Relaxed structures: Hf4ZrC5

One point defect at a time was put into Hf4ZrC5: C vacancy (site 2 of 3); C vacancy (site 3 of 3); Hf vacancy (site 1 of 2). The perfect cell has 30 atoms. Its lattice was held, and the atoms relaxed.

A neutral C vacancy (site 2 of 3) in Hf4ZrC5 (R-3m), 30-atom cell, relaxed in PBEsol (VASP):
29
Lattice="0 5.6568 0 4.8989 -2.8284 0 -1.633 -0.9428 -13.3316" pbc="T T T"
C 0 0 -11.97
C 1.633 2.829 -11.97
Hf 3.267 -1.968 -10.591
Hf 1.562 0.985 -10.591
Hf 0.073 3.813 -10.592
C 1.627 -0.946 -9.347
C 0.006 1.882 -9.347
C 3.266 1.893 -9.347
Hf 3.267 0 -7.986
Hf 0.001 0 -7.948
Hf 1.634 2.829 -7.948
C 3.266 -1.887 -6.671
C 1.632 0.944 -6.671
C 0.001 3.772 -6.672
Hf 1.633 -0.943 -5.337
Hf -0.001 1.888 -5.337
Hf 3.267 1.883 -5.337
C 0 0.001 -4.006
C 3.265 0 -4.006
C 1.634 2.828 -4.006
Hf 3.266 -1.886 -2.724
Hf 1.632 0.943 -2.724
Hf 0 3.771 -2.693
C 1.644 -0.937 -1.337
C 0 1.873 -1.337
C 3.255 1.892 -1.337
Zr 3.198 -0.039 -0.058
Zr -0.001 0.076 -0.058
Zr 1.698 2.79 -0.058

A neutral C vacancy (site 3 of 3) in Hf4ZrC5 (R-3m), 30-atom cell, relaxed in PBEsol (VASP):
{"group": "C2/m", "cell": {"a": 5.657, "b": 9.798, "c": 13.464, "beta": 98.05}, "sites": [["C", "4h", 0, 0.3334, 0.5], ["C", "4i", 0.1, 0.5, 0.303], ["C", "4i", 0.2012, 0, 0.1028], ["C", "8j", 0.1015, 0.1673, 0.303], ["C", "8j", 0.2008, 0.3332, 0.1028], ["Hf", "4i", 0.0996, 0, 0.7992], ["Hf", "4i", 0.1865, 0.5, 0.6038], ["Hf", "8j", 0.1005, 0.3333, 0.802], ["Hf", "8j", 0.2084, 0.174, 0.6038], ["Zr", "2b", 0, 0.5, 0], ["Zr", "4g", 0, 0.1664, 0]]}

A neutral Hf vacancy (site 1 of 2) in Hf4ZrC5 (R-3m), 30-atom cell, relaxed in PBEsol (VASP):
29
Lattice="0 5.6568 0 4.8989 -2.8284 0 -1.633 -0.9428 -13.3316" pbc="T T T"
Zr 3.266 -3.755 -13.32
Zr 0.014 1.878 -13.32
C -0.001 0.001 -11.984
C 1.633 2.827 -11.984
C 3.267 0.001 -11.931
Hf 3.266 -1.858 -10.611
Hf 1.656 0.929 -10.611
Hf -0.023 3.758 -10.611
C 1.546 -0.993 -9.368
C 0.087 1.835 -9.367
C 3.266 1.986 -9.367
Hf 0 0 -7.993
Hf 1.633 2.828 -7.993
C 3.266 -1.986 -6.618
C 1.546 0.993 -6.618
C 0.087 3.821 -6.617
Hf 1.656 -0.929 -5.375
Hf -0.024 1.9 -5.376
Hf 3.266 1.858 -5.376
C 0 0.001 -3.998
C 3.265 0 -4.045
C 1.633 2.828 -3.998
Hf 3.266 -1.903 -2.695
Hf 1.618 0.951 -2.695
Hf 0.015 3.78 -2.685
C 1.634 -0.942 -1.363
C 0 1.885 -1.363
C 3.266 1.886 -1.363
Zr 3.252 -0.008 -0.001
